Crystal record: Nb4SnC2Te (P-6m2)

The starting structure is a calculated one from the Open Quantum Materials Database.

How was it computed?
PBEsol: plane-wave DFT (our DFT code), gave the structure
HSE06: hybrid DFT (our DFT code), relaxed for itself

Computing times, on virtual CPUs of a shared AMD EPYC server
Method | k-points | One run
PBEsol (our DFT code) | 12×12×3 | 31 s on 1 CPU
r2SCAN (our DFT code) | 12×12×3 | 54 s on 1 CPU
mBEEF (VASP) | 12×12×3 | not given
HSE06 (our DFT code) | 10×10×3 | 39 s on 6 CPUs
HISS (our DFT code) | 10×10×3 | 39 s on 6 CPUs
PBEsol+DMFT (w2dynamics) | 16×16×4 | not given
One run is the wall time to compute the 8-atom cell from scratch, at fixed geometry with those k-points, plus any analysis of its bands, orbitals and charges, which differs between methods. DMFT's k-points and times are for primitive cells, which can have fewer atoms, and one run covers its bands and all the iterations of its loop.

The formation energy's elemental references include diamond-cubic C. The resistivity is only the part that phonons cause in a perfect, ordered crystal, by the Boltzmann equation with harmonic phonons and no thermal expansion. In tests, half of 74 compounds measured 1.1 to 2 times r2SCAN's value, or 1.2 to 2.1 times PBEsol's, in part from their defects. A quarter measured more, carbides often several times as much, and a few about a third less than was computed. The mean over directions is the inverse of the mean conductivity, and is near a polycrystal's value. HSE06 tends to make a metal's bands too wide and its moments too large, so a GGA is often nearer to measurement.

What does the calculation predict?
Property | Method and value
Formation energy (eV/atom) | PBEsol gives −0.503, HSE06 gives −0.529
Volume per atom (Å³) | PBEsol gives 15.64, HSE06 gives 15.87
Resistivity from phonons at 300 K (mean over directions), in μΩ cm | PBEsol gives 24.8
Bulk modulus (GPa) | PBEsol gives 179

It has no band gap in PBEsol, and the states at the Fermi level are mainly Nb d. It has none in HSE06 or HISS either. r2SCAN in our DFT code disagrees on the resistivity from phonons at 300 K (mean over directions), giving 42.4 μΩ cm. Dynamical mean-field theory (PBEsol+DMFT in w2dynamics; U = 3.1 eV and J = 0.48 eV on Nb d; a static U of 2 eV on Te p) describes the paramagnet at 600 K. Such results depend on U and J, and some true Mott insulators stay metals. The paramagnet is a Fermi liquid. It has a mass enhancement of 1.1 and no large unscreened d moment.

What is known of its stability?
At 0 K, PBEsol finds no imaginary vibration in a supercell of 400 atoms.

Where are the atoms?
data_Nb4SnC2Te
_symmetry_space_group_name_H-M 'P-6m2'
_symmetry_Int_Tables_number 187
_cell_length_a 3.296
_cell_length_b 3.296
_cell_length_c 13.299
_cell_angle_alpha 90
_cell_angle_beta 90
_cell_angle_gamma 120
loop_
_atom_site_label
_atom_site_fract_x
_atom_site_fract_y
_atom_site_fract_z
C1 0.3333 0.6667 0.2541
Nb1 0.6667 0.3333 0.3376
Nb2 0 0 0.1708
Sn1 0.6667 0.3333 0
Te1 0 0 0.5